Relaxed structures: VPd3

The amount of Pb in VPd3 was varied, by putting it in place of one V atom in cells of 32 and 16 atoms. In each cell the atoms and the lattice relaxed.

Pb substituting for V in VPd3 (Pm-3m), 12.5% Pb, spin-polarized, not the ground state, relaxed in PBEsol:
{"group": "Pm-3m", "cell": {"a": 7.726}, "sites": [["Pb", "1a", 0, 0, 0], ["Pd", "12i", 0, 0.2581, 0.2581], ["Pd", "12j", 0.2519, 0.2519, 0.5], ["V", "1b", 0.5, 0.5, 0.5], ["V", "3c", 0, 0.5, 0.5], ["V", "3d", 0, 0, 0.5]]}

Pb substituting for V in VPd3 (Pm-3m), 12.5% Pb, spin-polarized, not the ground state, relaxed in r2SCAN (doubtful):
{"group": "Pm-3m", "cell": {"a": 7.809}, "sites": [["Pb", "1a", 0, 0, 0], ["Pd", "12i", 0, 0.257, 0.257], ["Pd", "12j", 0.2513, 0.2513, 0.5], ["V", "1b", 0.5, 0.5, 0.5], ["V", "3c", 0, 0.5, 0.5], ["V", "3d", 0, 0, 0.5]]}

Pb substituting for V in VPd3 (Pm-3m), 25% Pb, spin-polarized, not the ground state, relaxed in PBEsol:
{"group": "Im-3m", "cell": {"a": 7.776}, "sites": [["Pb", "2a", 0, 0, 0], ["Pd", "24h", 0, 0.2563, 0.2563], ["V", "6b", 0, 0, 0.5]]}

Pb substituting for V in VPd3 (Pm-3m), 25% Pb, spin-polarized, not the ground state, relaxed in r2SCAN (doubtful):
{"group": "Im-3m", "cell": {"a": 7.859}, "sites": [["Pb", "2a", 0, 0, 0], ["Pd", "24h", 0, 0.2556, 0.2556], ["V", "6b", 0, 0, 0.5]]}
